Relaxed structures: Na2WO4

In Na2WO4, every Na atom was replaced by K, Cs or Tl. Each began in the structure of Na2WO4, and the atoms and the lattice relaxed within its symmetry.

Na2WO4 (I-42m), relaxed in HSE06:
{"group": "I-42m", "cell": {"a": 5.619, "c": 8.528}, "sites": [["Na", "4d", 0, 0.5, 0.25], ["O", "8i", 0.182, 0.182, 0.1203], ["W", "2a", 0, 0, 0]]}

Na2WO4 (I-42m), relaxed in PBEsol:
{"group": "I-42m", "cell": {"a": 5.625, "c": 8.427}, "sites": [["Na", "4d", 0, 0.5, 0.25], ["O", "8i", 0.1833, 0.1833, 0.122], ["W", "2a", 0, 0, 0]]}

Na2WO4 (I-42m), relaxed in r2SCAN:
{"group": "I-42m", "cell": {"a": 5.629, "c": 8.298}, "sites": [["Na", "4d", 0, 0.5, 0.25], ["O", "8i", 0.1831, 0.1831, 0.1233], ["W", "2a", 0, 0, 0]]}

Na2WO4 (I-42m), relaxed in HSE12:
{"group": "I-42m", "cell": {"a": 5.61, "c": 8.5}, "sites": [["Na", "4d", 0, 0.5, 0.25], ["O", "8i", 0.1819, 0.1819, 0.1204], ["W", "2a", 0, 0, 0]]}

K2WO4 (I-42m), relaxed in PBEsol:
{"group": "I-42m", "cell": {"a": 6.279, "c": 9.035}, "sites": [["K", "4d", 0, 0.5, 0.25], ["O", "8i", 0.1646, 0.1646, 0.1133], ["W", "2a", 0, 0, 0]]}

K2WO4 (I-42m), relaxed in r2SCAN:
{"group": "I-42m", "cell": {"a": 6.346, "c": 8.916}, "sites": [["K", "4d", 0, 0.5, 0.25], ["O", "8i", 0.1629, 0.1629, 0.1142], ["W", "2a", 0, 0, 0]]}

K2WO4 (I-42m), relaxed in HSE12:
{"group": "I-42m", "cell": {"a": 6.318, "c": 9.12}, "sites": [["K", "4d", 0, 0.5, 0.25], ["O", "8i", 0.1621, 0.1621, 0.1115], ["W", "2a", 0, 0, 0]]}

Cs2WO4 (I-42m), relaxed in PBEsol:
{"group": "I-42m", "cell": {"a": 6.831, "c": 9.642}, "sites": [["Cs", "4d", 0, 0.5, 0.25], ["O", "8i", 0.1516, 0.1516, 0.1061], ["W", "2a", 0, 0, 0]]}

Cs2WO4 (I-42m), relaxed in r2SCAN:
{"group": "I-42m", "cell": {"a": 6.938, "c": 9.594}, "sites": [["Cs", "4d", 0, 0.5, 0.25], ["O", "8i", 0.1492, 0.1492, 0.1061], ["W", "2a", 0, 0, 0]]}

Cs2WO4 (I-42m), relaxed in HSE12:
{"group": "I-42m", "cell": {"a": 6.904, "c": 9.769}, "sites": [["Cs", "4d", 0, 0.5, 0.25], ["O", "8i", 0.1486, 0.1486, 0.104], ["W", "2a", 0, 0, 0]]}

Tl2WO4 (I-42m), relaxed in PBEsol (doubtful: two programs disagree under PBEsol):
{"group": "I-42m", "cell": {"a": 6.46, "c": 8.825}, "sites": [["O", "8i", 0.1607, 0.1607, 0.1154], ["Tl", "4d", 0, 0.5, 0.25], ["W", "2a", 0, 0, 0]]}

Tl2WO4 (I-42m), relaxed in r2SCAN (doubtful: two programs disagree under PBEsol):
{"group": "I-42m", "cell": {"a": 6.579, "c": 8.581}, "sites": [["O", "8i", 0.1578, 0.1578, 0.1179], ["Tl", "4d", 0, 0.5, 0.25], ["W", "2a", 0, 0, 0]]}

Tl2WO4 (I-42m), relaxed in HSE12:
{"group": "I-42m", "cell": {"a": 6.529, "c": 9.13}, "sites": [["O", "8i", 0.1572, 0.1572, 0.1113], ["Tl", "4d", 0, 0.5, 0.25], ["W", "2a", 0, 0, 0]]}
